Relaxed structures: La8PtPd5

In La8PtPd5, one Pd atom in 10 (site 1 of 2) was replaced by Li, Ni or Au. All runs used one cell of 28 atoms, in which the atoms and the lattice relaxed.

La8PtPd5 (I-4), relaxed in r2SCAN:
{"group": "I-4", "cell": {"a": 9.18, "c": 9.197}, "sites": [["La", "8g", 0.0535, 0.6915, 0.0663], ["La", "8g", 0.0577, 0.8031, 0.6809], ["Pd", "2a", 0, 0, 0], ["Pd", "8g", 0.1231, 0.7508, 0.3724], ["Pt", "2d", 0, 0.5, 0.75]]}

La8PtPd5 (I-4), relaxed in PBEsol:
{"group": "I-4", "cell": {"a": 9.025, "c": 9.039}, "sites": [["La", "8g", 0.0561, 0.6897, 0.0643], ["La", "8g", 0.0599, 0.806, 0.6832], ["Pd", "2a", 0, 0, 0], ["Pd", "8g", 0.1235, 0.7508, 0.3728], ["Pt", "2d", 0, 0.5, 0.75]]}

La8PtPd5 (I-4), relaxed in HSE06:
{"group": "I-4", "cell": {"a": 9.214, "c": 9.237}, "sites": [["La", "8g", 0.0528, 0.6918, 0.0675], ["La", "8g", 0.0563, 0.801, 0.6804], ["Pd", "2a", 0, 0, 0], ["Pd", "8g", 0.1235, 0.7512, 0.3723], ["Pt", "2d", 0, 0.5, 0.75]]}

Li substituting for Pd (site 1 of 2) in La8PtPd5 (I-4), 1 in 10, relaxed in r2SCAN:
{"group": "P-4", "cell": {"a": 9.246, "c": 9.168}, "sites": [["La", "4h", 0.0553, 0.6737, 0.0665], ["La", "4h", 0.0625, 0.7967, 0.6731], ["La", "4h", 0.1919, 0.4506, 0.4314], ["La", "4h", 0.3013, 0.4377, 0.8181], ["Li", "1a", 0, 0, 0], ["Pd", "1d", 0.5, 0.5, 0.5], ["Pd", "4h", 0.1199, 0.7547, 0.3636], ["Pd", "4h", 0.2538, 0.366, 0.127], ["Pt", "2g", 0, 0.5, 0.7465]]}

Li substituting for Pd (site 1 of 2) in La8PtPd5 (I-4), 1 in 10, relaxed in PBEsol:
{"group": "P-4", "cell": {"a": 9.082, "c": 9.018}, "sites": [["La", "4h", 0.0579, 0.6718, 0.063], ["La", "4h", 0.0655, 0.7997, 0.674], ["La", "4h", 0.19, 0.4485, 0.4329], ["La", "4h", 0.3046, 0.4355, 0.8157], ["Li", "1a", 0, 0, 0], ["Pd", "1d", 0.5, 0.5, 0.5], ["Pd", "4h", 0.1201, 0.7552, 0.3626], ["Pd", "4h", 0.2535, 0.3663, 0.1265], ["Pt", "2g", 0, 0.5, 0.7453]]}

Li substituting for Pd (site 1 of 2) in La8PtPd5 (I-4), 1 in 10, relaxed in HSE06:
{"group": "P-4", "cell": {"a": 9.281, "c": 9.207}, "sites": [["La", "4h", 0.0543, 0.675, 0.0674], ["La", "4h", 0.0617, 0.7951, 0.6721], ["La", "4h", 0.1917, 0.4517, 0.43], ["La", "4h", 0.2986, 0.4394, 0.8184], ["Li", "1a", 0, 0, 0], ["Pd", "1d", 0.5, 0.5, 0.5], ["Pd", "4h", 0.1201, 0.7551, 0.3633], ["Pd", "4h", 0.2536, 0.365, 0.1271], ["Pt", "2g", 0, 0.5, 0.7477]]}

Ni substituting for Pd (site 1 of 2) in La8PtPd5 (I-4), 1 in 10, relaxed in r2SCAN:
{"group": "P-4", "cell": {"a": 9.126, "c": 9.232}, "sites": [["La", "4h", 0.0521, 0.7023, 0.0627], ["La", "4h", 0.0576, 0.8062, 0.6819], ["La", "4h", 0.1913, 0.4455, 0.433], ["La", "4h", 0.3028, 0.4429, 0.8191], ["Ni", "1a", 0, 0, 0], ["Pd", "1d", 0.5, 0.5, 0.5], ["Pd", "4h", 0.1226, 0.7492, 0.3732], ["Pd", "4h", 0.2501, 0.3817, 0.1272], ["Pt", "2g", 0, 0.5, 0.745]]}

Ni substituting for Pd (site 1 of 2) in La8PtPd5 (I-4), 1 in 10, relaxed in PBEsol:
{"group": "P-4", "cell": {"a": 8.977, "c": 9.064}, "sites": [["La", "4h", 0.055, 0.6997, 0.0609], ["La", "4h", 0.0598, 0.8089, 0.6842], ["La", "4h", 0.1894, 0.4426, 0.4353], ["La", "4h", 0.3057, 0.4406, 0.8171], ["Ni", "1a", 0, 0, 0], ["Pd", "1d", 0.5, 0.5, 0.5], ["Pd", "4h", 0.1226, 0.7494, 0.3735], ["Pd", "4h", 0.2495, 0.3812, 0.1269], ["Pt", "2g", 0, 0.5, 0.746]]}

Ni substituting for Pd (site 1 of 2) in La8PtPd5 (I-4), 1 in 10, relaxed in HSE06:
{"group": "P-4", "cell": {"a": 9.157, "c": 9.282}, "sites": [["La", "4h", 0.0508, 0.7026, 0.0631], ["La", "4h", 0.0561, 0.8042, 0.6803], ["La", "4h", 0.1917, 0.4464, 0.4321], ["La", "4h", 0.3011, 0.444, 0.8196], ["Ni", "1a", 0, 0, 0], ["Pd", "1d", 0.5, 0.5, 0.5], ["Pd", "4h", 0.1228, 0.7487, 0.3724], ["Pd", "4h", 0.2504, 0.381, 0.1273], ["Pt", "2g", 0, 0.5, 0.7449]]}

Au substituting for Pd (site 1 of 2) in La8PtPd5 (I-4), 1 in 10, relaxed in r2SCAN:
{"group": "P-4", "cell": {"a": 9.22, "c": 9.171}, "sites": [["Au", "1a", 0, 0, 0], ["La", "4h", 0.0548, 0.6837, 0.07], ["La", "4h", 0.0577, 0.8016, 0.6819], ["La", "4h", 0.1917, 0.4466, 0.4347], ["La", "4h", 0.302, 0.4413, 0.8197], ["Pd", "1d", 0.5, 0.5, 0.5], ["Pd", "4h", 0.1245, 0.7516, 0.3736], ["Pd", "4h", 0.2524, 0.376, 0.1295], ["Pt", "2g", 0, 0.5, 0.7521]]}

Au substituting for Pd (site 1 of 2) in La8PtPd5 (I-4), 1 in 10, relaxed in PBEsol:
{"group": "P-4", "cell": {"a": 9.062, "c": 9.017}, "sites": [["Au", "1a", 0, 0, 0], ["La", "4h", 0.0571, 0.6816, 0.0675], ["La", "4h", 0.0601, 0.8044, 0.6833], ["La", "4h", 0.19, 0.4445, 0.436], ["La", "4h", 0.3051, 0.4389, 0.8171], ["Pd", "1d", 0.5, 0.5, 0.5], ["Pd", "4h", 0.1243, 0.7517, 0.3732], ["Pd", "4h", 0.2526, 0.3749, 0.1286], ["Pt", "2g", 0, 0.5, 0.7515]]}

Au substituting for Pd (site 1 of 2) in La8PtPd5 (I-4), 1 in 10, relaxed in HSE06:
{"group": "P-4", "cell": {"a": 9.253, "c": 9.215}, "sites": [["Au", "1a", 0, 0, 0], ["La", "4h", 0.0536, 0.6841, 0.0714], ["La", "4h", 0.0564, 0.7997, 0.682], ["La", "4h", 0.192, 0.4473, 0.434], ["La", "4h", 0.2996, 0.4419, 0.8209], ["Pd", "1d", 0.5, 0.5, 0.5], ["Pd", "4h", 0.1252, 0.7519, 0.3742], ["Pd", "4h", 0.2529, 0.3763, 0.1305], ["Pt", "2g", 0, 0.5, 0.7522]]}
